Relaxed structures: InSbSe3

Sheets with different numbers of (010) layers were taken from layered InSbSe3, stacked as in the bulk. Indices refer to the conventional cell of the ordered crystal (Cmc21). Each sheet stands free in vacuum, and its atoms and in-plane lattice relaxed.

InSbSe3 (Cmc21), relaxed in rVV10 (our DFT code):
{"group": "Cmc2_1", "cell": {"a": 4.05, "b": 19.733, "c": 6.986}, "sites": [["In", "4a", 0, 0.1549, 0.9968], ["Sb", "4a", 0, 0.3528, 0.9924], ["Se", "4a", 0, 0.0712, 0.3277], ["Se", "4a", 0, 0.2548, 0.6471], ["Se", "4a", 0, 0.4214, 0.3349]]}

A sheet of InSbSe3 (Cmc21), 1 layer, relaxed in HSE06+D3 (VASP):
10
Lattice="3.9176 0 0 0 6.8669 0 0 0 20.0563" pbc="T T F"
Se 0 2.261 6.581
Se 1.959 5.714 6.734
Sb 1.959 3.389 8.056
In 0 0.005 8.183
Se 1.959 0.982 9.911
Se 0 4.416 10.145
In 1.959 3.439 11.874
Sb 0 6.823 12
Se 0 2.281 13.322
Se 1.959 5.695 13.476

A sheet of InSbSe3 (Cmc21), 1 layer, relaxed in rVV10 (our DFT code):
10
Lattice="4.0134 0 0 0 7.0196 0 0 0 20.0563" pbc="T T F"
Se 0 2.295 6.496
Se 2.007 5.849 6.643
Sb 2.007 3.463 8
In 0 7.014 8.135
Se 2.007 1.026 9.919
Se 0 4.536 10.137
In 2.007 3.504 11.921
Sb 0 6.972 12.056
Se 0 2.339 13.413
Se 2.007 5.805 13.56

A sheet of InSbSe3 (Cmc21), 1 layer, relaxed in r2SCAN+D3(BJ) (our DFT code):
10
Lattice="3.934 0 0 0 6.8586 0 0 0 20.0563" pbc="T T F"
Se 0 2.23 6.559
Se 1.967 5.727 6.722
Sb 1.967 3.383 8.021
In 0 6.847 8.208
Se 1.967 1.009 9.934
Se 0 4.438 10.122
In 1.967 3.417 11.849
Sb 0 6.812 12.035
Se 0 2.298 13.334
Se 1.967 5.66 13.497

A sheet of InSbSe3 (Cmc21), 2 layers, relaxed in HSE06+D3 (VASP):
20
Lattice="3.923 0 0 0 6.8577 0 0 0 29.9235" pbc="T T F"
Se 0 2.26 6.521
Se 1.962 5.709 6.67
Sb 1.962 3.387 7.995
In 0 0.004 8.12
Se 1.962 0.981 9.851
Se 0 4.412 10.08
In 1.962 3.43 11.81
Sb 0 6.808 11.932
Se 0 2.278 13.255
Se 1.962 5.687 13.408
Se 1.962 2.258 16.516
Se 0 5.707 16.669
Sb 0 3.379 17.991
In 1.962 0.001 18.113
Se 0 0.984 19.843
Se 1.962 4.41 20.072
In 0 3.433 21.804
Sb 1.962 6.816 21.928
Se 1.962 2.28 23.253
Se 0 5.689 23.403

A sheet of InSbSe3 (Cmc21), 2 layers, relaxed in rVV10 (our DFT code):
20
Lattice="4.0321 0 0 0 7.002 0 0 0 29.9235" pbc="T T F"
Se 0 2.294 6.501
Se 2.016 5.842 6.64
Sb 2.016 3.46 7.997
In 0 6.994 8.138
Se 2.016 1.026 9.928
Se 0 4.533 10.126
In 2.016 3.478 11.906
Sb 0 6.942 12.052
Se 0 2.337 13.405
Se 2.016 5.789 13.558
Se 2.016 2.288 16.365
Se 0 5.838 16.518
Sb 0 3.441 17.872
In 2.016 6.979 18.018
Se 0 1.032 19.797
Se 2.016 4.527 19.996
In 0 3.493 21.785
Sb 2.016 6.961 21.926
Se 2.016 2.341 23.283
Se 0 5.795 23.422

A sheet of InSbSe3 (Cmc21), 2 layers, relaxed in r2SCAN+D3(BJ) (our DFT code):
20
Lattice="3.9424 0 0 0 6.8407 0 0 0 29.9235" pbc="T T F"
Se 0 2.228 6.542
Se 1.971 5.718 6.701
Sb 1.971 3.378 8
In 0 6.828 8.192
Se 1.971 1.006 9.921
Se 0 4.431 10.098
In 1.971 3.399 11.821
Sb 0 6.786 12.017
Se 0 2.296 13.31
Se 1.971 5.642 13.477
Se 1.971 2.222 16.447
Se 0 5.716 16.614
Sb 0 3.365 17.907
In 1.971 6.819 18.103
Se 0 1.011 19.826
Se 1.971 4.427 20.003
In 0 3.408 21.731
Sb 1.971 6.798 21.924
Se 1.971 2.298 23.222
Se 0 5.648 23.382
